Relaxed structures: Pt4CuSe8

One point defect at a time was put into Pt4CuSe8: Cu-on-Se antisite (3-fold site); Pt interstitial. The perfect cell has 26 atoms. Its lattice was held, and the atoms relaxed.

Pt4CuSe8 (R-3m), relaxed in r2SCAN:
{"group": "R-3m", "cell": {"a": 7.414, "c": 17.916}, "sites": [["Cu", "3a", 0, 0, 0], ["Pt", "3b", 0, 0, 0.5], ["Pt", "9d", 0, 0.5, 0.5], ["Se", "6c", 0, 0, 0.2409], ["Se", "18h", 0.0108, 0.5054, 0.7578]]}

Pt4CuSe8 (R-3m), relaxed in PBEsol:
{"group": "R-3m", "cell": {"a": 7.396, "c": 17.458}, "sites": [["Cu", "3a", 0, 0, 0], ["Pt", "3b", 0, 0, 0.5], ["Pt", "9d", 0, 0.5, 0.5], ["Se", "6c", 0, 0, 0.242], ["Se", "18h", 0.0102, 0.5051, 0.7569]]}

A neutral Cu-on-Se antisite (3-fold site) in Pt4CuSe8 (R-3m), 26-atom cell, relaxed in r2SCAN:
{"group": "R3m", "cell": {"a": 7.414, "c": 35.833}, "sites": [["Cu", "3a", 0, 0, 0.0006], ["Cu", "3a", 0, 0, 0.1193], ["Cu", "3a", 0, 0, 0.5002], ["Pt", "3a", 0, 0, 0.2505], ["Pt", "3a", 0, 0, 0.75], ["Pt", "9b", 0.1668, 0.3335, 0.5832], ["Pt", "9b", 0.1684, 0.3368, 0.0834], ["Se", "3a", 0, 0, 0.3752], ["Se", "3a", 0, 0, 0.6203], ["Se", "3a", 0, 0, 0.8794], ["Se", "9b", 0.011, 0.5055, 0.1212], ["Se", "9b", 0.0115, 0.5058, 0.6212], ["Se", "9b", 0.171, 0.3419, 0.2121], ["Se", "9b", 0.1737, 0.3473, 0.7136]]}

A neutral Cu-on-Se antisite (3-fold site) in Pt4CuSe8 (R-3m), 26-atom cell, relaxed in PBEsol:
{"group": "R3m", "cell": {"a": 7.396, "c": 34.917}, "sites": [["Cu", "3a", 0, 0, 0.0004], ["Cu", "3a", 0, 0, 0.1205], ["Cu", "3a", 0, 0, 0.5003], ["Pt", "3a", 0, 0, 0.2505], ["Pt", "3a", 0, 0, 0.7498], ["Pt", "9b", 0, 0.5, 0.2498], ["Pt", "9b", 0.1681, 0.3363, 0.0834], ["Se", "3a", 0, 0, 0.3757], ["Se", "3a", 0, 0, 0.6207], ["Se", "3a", 0, 0, 0.8787], ["Se", "9b", 0.0102, 0.5051, 0.1218], ["Se", "9b", 0.0109, 0.5055, 0.6216], ["Se", "9b", 0.1705, 0.341, 0.2115], ["Se", "9b", 0.1735, 0.347, 0.713]]}

A neutral Pt interstitial in Pt4CuSe8 (R-3m), 26-atom cell, relaxed in r2SCAN:
27
Lattice="-3.7072 6.421 0 3.7072 6.421 0 -3.7072 2.1403 -11.9442" pbc="T T T"
Se -3.728 4.287 -10.387
Se -1.87 7.506 -10.387
Se -5.712 7.578 -10.439
Se -3.742 10.722 -10.426
Pt -5.58 9.664 -9.063
Pt -1.901 9.659 -9.086
Pt -3.745 12.843 -9.063
Pt -3.742 6.441 -9.049
Se -0.061 8.596 -7.787
Se -1.755 5.294 -7.65
Se -3.745 8.609 -7.744
Se -1.914 11.781 -7.744
Cu -0.151 4.368 -6.103
Pt -0.257 8.71 -5.442
Se -2.221 9.844 -4.652
Se -3.644 6.384 -4.386
Se -1.805 3.175 -4.348
Se 0.055 6.396 -4.348
Pt -3.639 8.518 -3.066
Pt -1.782 11.734 -3.066
Pt -1.82 5.331 -3.037
Pt 0.209 8.441 -2.832
Se 0.059 4.247 -1.745
Se -1.8 7.475 -1.717
Se 0.04 10.663 -1.717
Se 2.198 7.292 -1.533
Cu -3.556 6.334 -0.094

A neutral Pt interstitial in Pt4CuSe8 (R-3m), 26-atom cell, relaxed in PBEsol:
27
Lattice="-3.6979 6.4049 0 3.6979 6.4049 0 -3.6979 2.135 -11.6389" pbc="T T T"
Se -3.712 4.267 -10.17
Se -5.634 7.523 -10.177
Se -1.854 7.486 -10.17
Se -3.724 10.69 -10.212
Pt -5.551 9.634 -8.858
Pt -1.891 9.632 -8.882
Pt -3.722 12.8 -8.858
Pt -3.722 6.419 -8.815
Se -0.05 8.569 -7.618
Se -1.771 5.293 -7.488
Se -3.721 8.6 -7.533
Se -1.913 11.732 -7.533
Cu -0.179 4.373 -5.942
Pt -0.25 8.684 -5.283
Se -2.224 9.824 -4.535
Se -3.645 6.375 -4.283
Se -1.81 3.183 -4.243
Se 0.036 6.38 -4.243
Pt -3.641 8.502 -2.975
Pt -1.788 11.712 -2.975
Pt -1.832 5.328 -2.94
Pt 0.216 8.415 -2.693
Se 0.047 4.243 -1.668
Se -1.816 7.464 -1.63
Se 0.024 10.651 -1.63
Se 2.179 7.282 -1.461
Cu -3.521 6.303 -0.085
